Relaxed structures: HfTa3N6

In HfTa3N6, one N atom in 24 (site 6 of 6) was replaced by C or S. All runs used one cell of 40 atoms, in which the atoms and the lattice relaxed.

C substituting for N (site 6 of 6) in HfTa3N6 (P21/m), 1 in 24, relaxed in r2SCAN:
40
Lattice="0 -6.1609 0 8.5504 0 -0.0016 -2.6907 3.0805 8.2883" pbc="T T T"
Ta 5.814 -3.851 0.128
Ta 5.817 -0.77 0.145
N 7.401 -5.389 0.294
N 7.401 -2.312 0.294
N 3.757 -3.851 0.91
N 3.751 -0.77 0.905
Hf -0.083 -3.851 1.59
Hf -0.083 -0.77 1.58
N 1.654 -5.388 1.926
N 1.654 -2.313 1.926
N 6.167 -3.851 2.092
N 6.161 -0.77 2.086
Ta 2.82 -3.851 2.724
Ta 2.841 -0.77 2.7
N -0.414 -2.296 3.375
N -0.414 0.755 3.375
Ta 6.005 -2.334 3.478
Ta 6.005 0.794 3.478
N 3.956 -2.297 3.618
N 3.956 0.757 3.618
N 1.894 -3.851 4.658
N 1.888 -0.77 4.669
Ta -0.141 -0.77 4.801
Ta -0.201 -3.851 4.853
C 6.224 -3.851 4.915
N 6.294 -0.77 4.913
Ta 3.02 -2.316 5.573
Ta 3.02 0.776 5.573
N -0.273 -2.304 6.181
N -0.273 0.764 6.181
N 4.194 -0.77 6.348
N 4.19 2.31 6.354
Hf 5.955 -2.304 6.693
Hf 5.955 0.764 6.693
N 2.112 -2.31 7.394
N 2.112 0.77 7.394
N -1.52 -0.77 7.988
N -1.521 2.31 7.991
Ta 0.049 -2.306 8.159
Ta 0.049 0.766 8.159

C substituting for N (site 6 of 6) in HfTa3N6 (P21/m), 1 in 24, relaxed in PBEsol:
40
Lattice="0 -6.1319 0 8.5058 0 0.0031 -2.6721 3.0659 8.2535" pbc="T T T"
Ta 5.783 -3.832 0.125
Ta 5.784 -0.766 0.14
N 7.356 -5.364 0.295
N 7.356 -2.301 0.295
N 3.755 -3.832 0.92
N 3.751 -0.766 0.918
Hf -0.089 -3.832 1.588
Hf -0.088 -0.766 1.578
N 1.632 -5.363 1.918
N 1.632 -2.302 1.918
N 6.143 -3.832 2.087
N 6.138 -0.766 2.081
Ta 2.8 -3.832 2.719
Ta 2.811 -0.766 2.695
N -0.399 -2.286 3.352
N -0.399 0.753 3.352
Ta 5.977 -2.32 3.469
Ta 5.977 0.787 3.469
N 3.938 -2.288 3.604
N 3.938 0.755 3.604
N 1.881 -3.832 4.645
N 1.882 -0.766 4.654
Ta -0.198 -3.832 4.826
Ta -0.139 -0.766 4.779
C 6.178 -3.832 4.91
N 6.252 -0.766 4.904
Ta 3.021 -2.305 5.547
Ta 3.021 0.772 5.547
N -0.279 -2.292 6.158
N -0.279 0.759 6.158
N 4.192 -0.766 6.328
N 4.195 2.299 6.328
Hf 5.933 -2.292 6.669
Hf 5.933 0.759 6.669
N 2.089 -2.301 7.351
N 2.089 0.768 7.351
N -1.503 -0.766 7.96
N -1.504 2.299 7.962
Ta 0.057 -2.297 8.131
Ta 0.057 0.764 8.131

S substituting for N (site 6 of 6) in HfTa3N6 (P21/m), 1 in 24, relaxed in r2SCAN:
40
Lattice="0 -6.2074 0 8.5714 0 -0.0565 -2.7506 3.1037 8.418" pbc="T T T"
Ta 5.783 -0.776 0.022
Ta 5.824 -3.88 0.107
N 7.42 -5.414 0.298
N 7.42 -2.345 0.298
N 3.769 -3.88 0.887
N 3.759 -0.776 0.896
Hf -0.071 -0.776 1.615
Hf -0.103 -3.88 1.656
N 1.648 -5.43 1.948
N 1.648 -2.329 1.948
N 6.216 -0.776 1.99
N 6.196 -3.88 2.088
Ta 2.84 -3.88 2.67
Ta 2.823 -0.776 2.737
Ta 5.956 -2.233 3.298
Ta 5.956 0.682 3.298
N -0.452 -2.364 3.441
N -0.452 0.812 3.441
N 3.955 -2.332 3.619
N 3.955 0.78 3.619
N 1.944 -3.88 4.713
N 1.862 -0.776 4.711
Ta 0.006 -3.88 4.819
N 6.279 -0.776 4.793
Ta -0.236 -0.776 4.972
S 6.138 -3.88 5.054
Ta 3.009 -2.295 5.653
Ta 3.009 0.743 5.653
N -0.332 -2.332 6.253
N -0.332 0.78 6.253
N 4.218 -0.776 6.433
N 4.094 2.328 6.527
Hf 5.851 -2.277 6.936
Hf 5.851 0.725 6.936
N 2.054 -2.301 7.436
N 2.054 0.749 7.436
N -1.574 -0.776 8.122
N -1.581 2.328 8.142
Ta 0.007 -2.34 8.257
Ta 0.007 0.789 8.257

S substituting for N (site 6 of 6) in HfTa3N6 (P21/m), 1 in 24, relaxed in PBEsol:
40
Lattice="0 -6.1765 0 8.5267 0 -0.0548 -2.7349 3.0882 8.373" pbc="T T T"
Ta 5.753 -0.772 0.019
Ta 5.794 -3.86 0.093
N 7.374 -5.39 0.292
N 7.374 -2.331 0.292
N 3.768 -3.86 0.894
N 3.757 -0.772 0.905
Hf -0.105 -3.86 1.646
Hf -0.077 -0.772 1.611
N 1.628 -5.405 1.939
N 1.628 -2.316 1.939
N 6.192 -0.772 1.979
N 6.173 -3.86 2.072
Ta 2.814 -3.86 2.663
Ta 2.803 -0.772 2.729
Ta 5.928 -2.228 3.287
Ta 5.928 0.683 3.287
N -0.441 -2.345 3.416
N -0.441 0.801 3.416
N 3.935 -2.322 3.612
N 3.935 0.778 3.612
N 1.938 -3.86 4.685
N 1.847 -0.772 4.687
Ta 0.004 -3.86 4.799
N 6.227 -0.772 4.79
Ta -0.233 -0.772 4.932
S 6.099 -3.86 5.028
Ta 3.006 -2.285 5.615
Ta 3.006 0.741 5.615
N -0.351 -2.328 6.223
N -0.351 0.784 6.223
N 4.205 -0.772 6.402
N 4.097 2.316 6.482
Hf 5.834 -2.264 6.889
Hf 5.834 0.72 6.889
N 2.027 -2.294 7.383
N 2.027 0.749 7.383
N -1.558 -0.772 8.088
N -1.567 2.316 8.103
Ta 0.012 -2.328 8.223
Ta 0.012 0.784 8.223
